Relaxed structures from a DFT study of InGaZnO4 (R3m) with Be on 25% of the Zn sites (3.1×10²¹ cm⁻³); crystal with Ga and Zn in separate layers, periodic array of neutral dopants, at the undoped r2SCAN lattice

They can include metastable forms, forms that only their symmetry keeps from distorting, and reference structures, such as a clean host or a free molecule. Many lattices were held, and may come from another functional.

A doped cell (BeGa4In4Zn3O16), relaxed in r2SCAN on the undoped crystal's lattice:
{"group": "R3m", "cell": {"a": 6.621, "c": 25.765}, "sites": [["Be", "3a", 0, 0, 0.0033], ["Ga", "3a", 0, 0, 0.569], ["Ga", "9b", 0.0043, 0.5022, 0.5701], ["In", "3a", 0, 0, 0.7873], ["In", "9b", 0.0027, 0.5014, 0.7821], ["O", "3a", 0, 0, 0.0689], ["O", "3a", 0, 0, 0.4939], ["O", "3a", 0, 0, 0.6452], ["O", "3a", 0, 0, 0.8953], ["O", "9b", 0.0053, 0.5026, 0.9068], ["O", "9b", 0.0396, 0.5198, 0.6476], ["O", "9b", 0.1674, 0.3347, 0.4099], ["O", "9b", 0.1717, 0.3435, 0.8257], ["Zn", "9b", 0.1668, 0.3335, 0.3329]]}
